Crystal record: Nb3CN2 (I4/mmm)

Nb3CN2 was derived from Zr3CN2 (I4/mmm; itself made from ZrN by substitution) by replacing Zr by Nb.

Our DFT code relaxed the cell in PBEsol, with our DFT code's soft PAW datasets, plane waves to 420 eV, Gaussian smearing of 0.1 eV. A copy was also relaxed with the machine-learned potential PET-OMat-S.

Computing times, on virtual CPUs of a shared Intel Xeon (Granite Rapids) server
Method | k-points | One run
PBEsol (our DFT code) | 12×12×12 | 35 s on 1 CPU
r2SCAN (our DFT code) | 12×12×12 | 2.2 min on 1 CPU
PET-OMat-S | n/a | under 1 s on 1 CPU
One run is the wall time to compute the 6-atom cell from scratch, at fixed geometry with those k-points, plus any analysis of its bands, orbitals and charges, which differs between methods.

The formation energy's elemental references include diamond-cubic C. The plasma energy is the unscreened one, from the bands' slopes on the Fermi surface, which was sampled on a fine grid of its own, and not on the k-mesh. It is not the plasmon's energy, which is shifted by transitions between bands. Among metals that have been measured, Drude fits to optical data mostly come within 10% of such values for simple and noble metals. They are up to about 40% lower for transition metals and their compounds, and lower still for strongly correlated ones. The mean over directions is a root mean square. The product ρλ of resistivity and mean free path follows from the Fermi surface alone, which was sampled on a fine grid of its own, and not on the k-mesh. It assumes one mean free path λ for all electrons, and gives neither ρ nor λ by itself. The smaller it is, the less resistivity a thin film's or wire's surfaces add. As a guide to real films it is rough: among metals that have been measured, fits to resistivity against thickness match it for some, and are larger for most, at times tenfold. The mean over directions is a harmonic one.

data_Nb3CN2
_symmetry_space_group_name_H-M 'I4/mmm'
_symmetry_Int_Tables_number 139
_cell_length_a 3.114
_cell_length_b 3.114
_cell_length_c 13.228
_cell_angle_alpha 90
_cell_angle_beta 90
_cell_angle_gamma 90
loop_
_atom_site_label
_atom_site_fract_x
_atom_site_fract_y
_atom_site_fract_z
C1 0 0 0
N1 0 0 0.3329
Nb1 0 0 0.1626
Nb2 0 0 0.5

Property | Method and value
Formation energy (eV/atom) | PBEsol gives −1.000, PET-OMat-S gives −0.826
Volume per atom (Å³) | PBEsol gives 10.69, PET-OMat-S gives 11.26
Drude plasma energy (mean over directions), in eV | PBEsol gives 8.73
Resistivity times mean free path, ρλ (mean over directions), in 10⁻¹⁶ Ω m² | PBEsol gives 5.54

It has no band gap in PBEsol, and the states at the Fermi level are mainly Nb d.

At 0 K, PBEsol finds an imaginary vibration in a supercell of 162 atoms, which may only come from too few k-points, though PBEsol in the program VASP finds no imaginary vibration at the zone centre.